Relaxed structures: Ti2InN

In Ti2InN, one N atom in 8 was replaced by C, O or S. All runs used one cell of 32 atoms, in which the atoms and the lattice relaxed.

C substituting for N in Ti2InN (P63/mmc), 1 in 8, relaxed in PBEsol (VASP):
{"group": "P-3m1", "cell": {"a": 6.139, "c": 13.849}, "sites": [["C", "1a", 0, 0, 0], ["In", "2d", "1/3", "2/3", 0.749], ["In", "6i", 0.1667, 0.3334, 0.2502], ["N", "1b", 0, 0, 0.5], ["N", "3e", 0, 0.5, 0], ["N", "3f", 0, 0.5, 0.5], ["Ti", "2d", "1/3", "2/3", 0.0783], ["Ti", "2d", "1/3", "2/3", 0.4215], ["Ti", "6i", 0.1666, 0.3332, 0.5786], ["Ti", "6i", 0.1677, 0.3354, 0.9209]]}

O substituting for N in Ti2InN (P63/mmc), 1 in 8, relaxed in PBEsol (VASP):
{"group": "P-3m1", "cell": {"a": 6.094, "c": 13.935}, "sites": [["In", "2d", "1/3", "2/3", 0.7496], ["In", "6i", 0.1667, 0.3333, 0.2502], ["N", "1b", 0, 0, 0.5], ["N", "3e", 0, 0.5, 0], ["N", "3f", 0, 0.5, 0.5], ["O", "1a", 0, 0, 0], ["Ti", "2d", "1/3", "2/3", 0.0802], ["Ti", "2d", "1/3", "2/3", 0.4205], ["Ti", "6i", 0.1666, 0.3333, 0.5795], ["Ti", "6i", 0.1691, 0.3383, 0.9192]]}

S substituting for N in Ti2InN (P63/mmc), 1 in 8, relaxed in PBEsol (VASP):
{"group": "P-3m1", "cell": {"a": 6.191, "c": 13.928}, "sites": [["In", "2d", "1/3", "2/3", 0.7424], ["In", "6i", 0.1669, 0.3339, 0.2521], ["N", "1b", 0, 0, 0.5], ["N", "3e", 0, 0.5, 0], ["N", "3f", 0, 0.5, 0.5], ["S", "1a", 0, 0, 0], ["Ti", "2d", "1/3", "2/3", 0.0808], ["Ti", "2d", "1/3", "2/3", 0.4233], ["Ti", "6i", 0.1663, 0.3327, 0.5768], ["Ti", "6i", 0.1798, 0.3597, 0.9149]]}

S substituting for N in Ti2InN (P63/mmc), 1 in 8, relaxed in r2SCAN (VASP):
{"group": "P-3m1", "cell": {"a": 6.232, "c": 14.06}, "sites": [["In", "2d", "1/3", "2/3", 0.7422], ["In", "6i", 0.1671, 0.3341, 0.2521], ["N", "1b", 0, 0, 0.5], ["N", "3e", 0, 0.5, 0], ["N", "3f", 0, 0.5, 0.5], ["S", "1a", 0, 0, 0], ["Ti", "2d", "1/3", "2/3", 0.0814], ["Ti", "2d", "1/3", "2/3", 0.4227], ["Ti", "6i", 0.1663, 0.3325, 0.5774], ["Ti", "6i", 0.1802, 0.3604, 0.9143]]}
